Relaxed structures: MgYAu4Zn2

In MgYAu4Zn2, one Y atom in 4 was replaced by Sc or Lu. All runs used one cell of 32 atoms, in which the atoms and the lattice relaxed.

MgYAu4Zn2 (R-3m), relaxed in PBEsol:
{"group": "R-3m", "cell": {"a": 4.476, "c": 24.728}, "sites": [["Au", "6c", 0, 0, 0.1262], ["Au", "6c", 0, 0, 0.3919], ["Mg", "3b", 0, 0, 0.5], ["Y", "3a", 0, 0, 0], ["Zn", "6c", 0, 0, 0.2445]]}

MgYAu4Zn2 (R-3m), relaxed in r2SCAN+D3(BJ)-ATM:
{"group": "R-3m", "cell": {"a": 4.475, "c": 25.061}, "sites": [["Au", "6c", 0, 0, 0.127], ["Au", "6c", 0, 0, 0.3929], ["Mg", "3b", 0, 0, 0.5], ["Y", "3a", 0, 0, 0], ["Zn", "6c", 0, 0, 0.2432]]}

MgYAu4Zn2 (R-3m), relaxed in HISS:
{"group": "R-3m", "cell": {"a": 4.528, "c": 24.997}, "sites": [["Au", "6c", 0, 0, 0.1259], ["Au", "6c", 0, 0, 0.3929], ["Mg", "3b", 0, 0, 0.5], ["Y", "3a", 0, 0, 0], ["Zn", "6c", 0, 0, 0.244]]}

MgYAu4Zn2 (R-3m), relaxed in HSE06:
{"group": "R-3m", "cell": {"a": 4.537, "c": 24.974}, "sites": [["Au", "6c", 0, 0, 0.1261], ["Au", "6c", 0, 0, 0.3923], ["Mg", "3b", 0, 0, 0.5], ["Y", "3a", 0, 0, 0], ["Zn", "6c", 0, 0, 0.2444]]}

Sc substituting for Y in MgYAu4Zn2 (R-3m), 1 in 4, relaxed in r2SCAN:
{"group": "R-3m", "cell": {"a": 8.999, "c": 24.671}, "sites": [["Au", "6c", 0, 0, 0.1249], ["Au", "6c", 0, 0, 0.3923], ["Au", "18h", 0.002, 0.501, 0.8737], ["Au", "18h", 0.0094, 0.5047, 0.61], ["Mg", "3b", 0, 0, 0.5], ["Mg", "9d", 0, 0.5, 0.5], ["Sc", "3a", 0, 0, 0], ["Y", "9e", 0, 0.5, 0], ["Zn", "6c", 0, 0, 0.2452], ["Zn", "18h", 0.0004, 0.5002, 0.2444]]}

Sc substituting for Y in MgYAu4Zn2 (R-3m), 1 in 4, relaxed in PBEsol:
{"group": "R-3m", "cell": {"a": 9.113, "c": 23.24}, "sites": [["Au", "6c", 0, 0, 0.1253], ["Au", "6c", 0, 0, 0.3868], ["Au", "18h", 0.0016, 0.5008, 0.8717], ["Au", "18h", 0.0103, 0.5052, 0.6159], ["Mg", "3b", 0, 0, 0.5], ["Mg", "9d", 0, 0.5, 0.5], ["Sc", "3a", 0, 0, 0], ["Y", "9e", 0, 0.5, 0], ["Zn", "6c", 0, 0, 0.2488], ["Zn", "18h", 0, 0.5, 0.2493]]}

Sc substituting for Y in MgYAu4Zn2 (R-3m), 1 in 4, relaxed in r2SCAN+D3(BJ)-ATM:
{"group": "R-3m", "cell": {"a": 8.997, "c": 24.346}, "sites": [["Au", "6c", 0, 0, 0.1253], ["Au", "6c", 0, 0, 0.3915], ["Au", "18h", 0.002, 0.501, 0.8731], ["Au", "18h", 0.0096, 0.5048, 0.6108], ["Mg", "3b", 0, 0, 0.5], ["Mg", "9d", 0, 0.5, 0.5], ["Sc", "3a", 0, 0, 0], ["Y", "9e", 0, 0.5, 0], ["Zn", "6c", 0, 0, 0.2457], ["Zn", "18h", 0.0003, 0.5002, 0.2452]]}

Sc substituting for Y in MgYAu4Zn2 (R-3m), 1 in 4, relaxed in HISS:
{"group": "R-3m", "cell": {"a": 9.183, "c": 23.672}, "sites": [["Au", "6c", 0, 0, 0.1248], ["Au", "6c", 0, 0, 0.3887], ["Au", "18h", 0.0016, 0.5008, 0.8724], ["Au", "18h", 0.0101, 0.505, 0.6141], ["Mg", "3b", 0, 0, 0.5], ["Mg", "9d", 0, 0.5, 0.5], ["Sc", "3a", 0, 0, 0], ["Y", "9e", 0, 0.5, 0], ["Zn", "6c", 0, 0, 0.2475], ["Zn", "18h", 0.0002, 0.5001, 0.7518]]}

Sc substituting for Y in MgYAu4Zn2 (R-3m), 1 in 4, relaxed in HSE06:
{"group": "R-3m", "cell": {"a": 9.215, "c": 23.589}, "sites": [["Au", "6c", 0, 0, 0.125], ["Au", "6c", 0, 0, 0.3878], ["Au", "18h", 0.0017, 0.5008, 0.872], ["Au", "18h", 0.0103, 0.5052, 0.6151], ["Mg", "3b", 0, 0, 0.5], ["Mg", "9d", 0, 0.5, 0.5], ["Sc", "3a", 0, 0, 0], ["Y", "9e", 0, 0.5, 0], ["Zn", "6c", 0, 0, 0.2479], ["Zn", "18h", 0.0002, 0.5001, 0.7513]]}

Lu substituting for Y in MgYAu4Zn2 (R-3m), 1 in 4, relaxed in r2SCAN:
{"group": "R-3m", "cell": {"a": 8.985, "c": 24.992}, "sites": [["Au", "6c", 0, 0, 0.1256], ["Au", "6c", 0, 0, 0.3928], ["Au", "18h", 0.001, 0.5005, 0.8738], ["Au", "18h", 0.0039, 0.502, 0.6082], ["Lu", "3a", 0, 0, 0], ["Mg", "3b", 0, 0, 0.5], ["Mg", "9d", 0, 0.5, 0.5], ["Y", "9e", 0, 0.5, 0], ["Zn", "6c", 0, 0, 0.2442], ["Zn", "18h", 0.0004, 0.5002, 0.2435]]}

Lu substituting for Y in MgYAu4Zn2 (R-3m), 1 in 4, relaxed in PBEsol:
{"group": "R-3m", "cell": {"a": 8.977, "c": 24.414}, "sites": [["Au", "6c", 0, 0, 0.1254], ["Au", "6c", 0, 0, 0.3913], ["Au", "18h", 0.0009, 0.5004, 0.8737], ["Au", "18h", 0.0035, 0.5018, 0.6097], ["Lu", "3a", 0, 0, 0], ["Mg", "3b", 0, 0, 0.5], ["Mg", "9d", 0, 0.5, 0.5], ["Y", "9e", 0, 0.5, 0], ["Zn", "6c", 0, 0, 0.2457], ["Zn", "18h", 0.0004, 0.5002, 0.2453]]}

Lu substituting for Y in MgYAu4Zn2 (R-3m), 1 in 4, relaxed in r2SCAN+D3(BJ)-ATM:
{"group": "R-3m", "cell": {"a": 8.966, "c": 24.805}, "sites": [["Au", "6c", 0, 0, 0.1261], ["Au", "6c", 0, 0, 0.3925], ["Au", "18h", 0.001, 0.5005, 0.8732], ["Au", "18h", 0.0039, 0.5019, 0.6085], ["Lu", "3a", 0, 0, 0], ["Mg", "3b", 0, 0, 0.5], ["Mg", "9d", 0, 0.5, 0.5], ["Y", "9e", 0, 0.5, 0], ["Zn", "6c", 0, 0, 0.2444], ["Zn", "18h", 0.0003, 0.5001, 0.2438]]}

Lu substituting for Y in MgYAu4Zn2 (R-3m), 1 in 4, relaxed in HISS:
{"group": "R-3m", "cell": {"a": 9.066, "c": 24.791}, "sites": [["Au", "6c", 0, 0, 0.1252], ["Au", "6c", 0, 0, 0.3926], ["Au", "18h", 0.0006, 0.5003, 0.8741], ["Au", "18h", 0.0028, 0.5014, 0.6082], ["Lu", "3a", 0, 0, 0], ["Mg", "3b", 0, 0, 0.5], ["Mg", "9d", 0, 0.5, 0.5], ["Y", "9e", 0, 0.5, 0], ["Zn", "6c", 0, 0, 0.2448], ["Zn", "18h", 0.0003, 0.5001, 0.2445]]}

Lu substituting for Y in MgYAu4Zn2 (R-3m), 1 in 4, relaxed in HSE06:
{"group": "R-3m", "cell": {"a": 9.083, "c": 24.781}, "sites": [["Au", "6c", 0, 0, 0.1253], ["Au", "6c", 0, 0, 0.3921], ["Au", "18h", 0.0007, 0.5003, 0.8739], ["Au", "18h", 0.0027, 0.5014, 0.6088], ["Lu", "3a", 0, 0, 0], ["Mg", "3b", 0, 0, 0.5], ["Mg", "9d", 0, 0.5, 0.5], ["Y", "9e", 0, 0.5, 0], ["Zn", "6c", 0, 0, 0.2451], ["Zn", "18h", 0.0003, 0.5001, 0.2448]]}
